Relaxed structures: GaPO4

Films of GaPO4 with (110) faces were cut to different thicknesses. Each has the bulk's composition, and bare surfaces. The in-plane lattice was held at the bulk's, and all atoms relaxed.

GaPO4 (C2221), relaxed in LDA (VASP):
{"group": "C222_1", "cell": {"a": 6.829, "b": 6.87, "c": 6.785}, "sites": [["Ga", "4a", 0.1777, 0, 0.5], ["O", "8c", 0.0207, 0.2035, 0.5622], ["O", "8c", 0.182, 0.4547, 0.7782], ["P", "4b", 0, 0.3265, 0.75]]}

The (110) surface of GaPO4 (C2221), 4.8 Å film, relaxed in LDA (VASP):
12
Lattice="6.7847 0 0 0 4.8435 0 0 0 16.1222" pbc="T T F"
O 3.003 1.037 6.841
O 0.399 1.147 6.85
O 1.849 3.221 7.089
O 4.996 3.517 7.209
P 1.726 1.724 7.392
Ga 3.293 4.237 7.508
Ga 6.685 0.636 8.614
P 5.119 3.149 8.73
O 1.603 1.356 8.913
O 5.241 1.652 9.033
O 3.791 3.726 9.272
O 6.395 3.836 9.281

The (110) surface of GaPO4 (C2221), 9.7 Å film, relaxed in LDA (VASP):
24
Lattice="6.7847 0 0 0 4.8435 0 0 0 20.9667" pbc="T T F"
O 2.814 0.93 6.919
O 1.82 3.158 7.381
O 0.234 1.197 7.451
O 4.857 3.384 7.492
P 1.661 1.661 7.672
Ga 3.233 4.214 7.698
P 5.182 3.186 8.993
O 1.875 1.291 9.187
O 6.475 3.881 9.399
Ga 0.062 0.815 9.462
O 5.243 1.738 9.464
O 3.859 3.887 9.574
O 0.466 1.016 11.393
O 1.851 3.165 11.503
Ga 3.455 4.087 11.505
O 3.082 1.021 11.567
O 5.267 3.612 11.78
P 1.79 1.716 11.973
Ga 6.625 0.688 13.269
P 5.054 3.242 13.294
O 1.465 1.518 13.475
O 3.627 3.705 13.516
O 5.213 1.745 13.586
O 6.206 3.973 14.048

The (110) surface of GaPO4 (C2221), 14.5 Å film, relaxed in LDA (VASP):
36
Lattice="6.7847 0 0 0 4.8435 0 0 0 25.8112" pbc="T T F"
O 2.699 0.906 6.495
O 0.251 1.32 7.451
P 1.748 1.645 7.459
O 1.919 3.149 7.462
O 4.803 3.615 7.54
Ga 3.169 4.428 7.758
O 2.158 0.911 8.833
P 5.157 3.188 8.986
Ga 0.085 0.786 9.296
O 5.211 1.696 9.271
O 6.455 3.849 9.452
O 3.881 3.793 9.7
O 0.475 1.183 11.054
Ga 3.36 4.097 11.439
O 2.991 1.014 11.551
O 1.825 3.189 11.727
P 1.643 1.673 11.903
O 4.751 3.567 12.432
O 1.359 1.365 13.38
P 5.036 3.259 13.908
O 5.217 1.743 14.084
O 6.384 3.918 14.261
Ga 6.752 0.835 14.372
O 3.868 3.749 14.757
O 0.489 1.139 16.111
O 3.063 1.082 16.359
O 1.818 3.236 16.541
Ga 3.478 4.146 16.515
P 1.764 1.744 16.825
O 5.55 4.021 16.978
Ga 6.561 0.504 18.053
O 1.41 1.317 18.272
O 5.312 1.783 18.349
P 5.141 3.287 18.352
O 3.643 3.612 18.361
O 6.091 4.026 19.316
